Relaxed structures: Y2O3

The crystal structure of Y2O3 was changed from Ia-3 to P-3m1, P21/m or C2/m. The composition was held, and the atoms and the lattice relaxed within each structure's symmetry.

Y2O3 (Ia-3), relaxed in vdW-DF-cx (SIESTA):
{"group": "Ia-3", "cell": {"a": 10.597}, "sites": [["O", "48e", 0.0985, 0.1409, 0.6296], ["Y", "8a", 0, 0, 0], ["Y", "24d", 0, 0.25, 0.2824]]}

Y2O3 (P-3m1), relaxed in vdW-DF-cx (SIESTA):
{"group": "P-3m1", "cell": {"a": 3.655, "c": 5.79}, "sites": [["O", "1a", 0, 0, 0], ["O", "2d", "1/3", "2/3", 0.6472], ["Y", "2d", "1/3", "2/3", 0.2477]]}

Y2O3 (P21/m), relaxed in PBEsol (VASP):
{"group": "P2_1/m", "cell": {"a": 9.033, "b": 3.363, "c": 9.218, "beta": 106.38}, "sites": [["O", "2e", 0.0361, 0.25, 0.8996], ["O", "2e", 0.0931, 0.25, 0.4327], ["O", "2e", 0.2377, 0.75, 0.7795], ["O", "2e", 0.3096, 0.75, 0.2565], ["O", "2e", 0.3933, 0.25, 0.0464], ["O", "2e", 0.4208, 0.75, 0.597], ["Y", "2e", 0.0618, 0.25, 0.6716], ["Y", "2e", 0.181, 0.75, 0.0133], ["Y", "2e", 0.3335, 0.25, 0.4143], ["Y", "2e", 0.4512, 0.25, 0.8154]]}

Y2O3 (P21/m), relaxed in vdW-DF-cx (SIESTA):
{"group": "P2_1/m", "cell": {"a": 9.065, "b": 3.376, "c": 9.26, "beta": 106.29}, "sites": [["O", "2e", 0.0355, 0.25, 0.8992], ["O", "2e", 0.0933, 0.25, 0.4331], ["O", "2e", 0.238, 0.75, 0.7797], ["O", "2e", 0.3095, 0.75, 0.257], ["O", "2e", 0.3924, 0.25, 0.0462], ["O", "2e", 0.4207, 0.75, 0.598], ["Y", "2e", 0.0613, 0.25, 0.6718], ["Y", "2e", 0.1815, 0.75, 0.0135], ["Y", "2e", 0.3334, 0.25, 0.4143], ["Y", "2e", 0.4504, 0.25, 0.8147]]}

Y2O3 (C2/m), relaxed in vdW-DF-cx (SIESTA):
{"group": "C2/m", "cell": {"a": 13.832, "b": 3.495, "c": 8.6, "beta": 100.05}, "sites": [["O", "2b", 0, 0.5, 0], ["O", "4i", 0.028, 0.5, 0.6563], ["O", "4i", 0.1286, 0, 0.2837], ["O", "4i", 0.1747, 0, 0.9703], ["O", "4i", 0.2056, 0, 0.625], ["Y", "4i", 0.0333, 0, 0.8123], ["Y", "4i", 0.1356, 0.5, 0.4879], ["Y", "4i", 0.1895, 0.5, 0.1364]]}
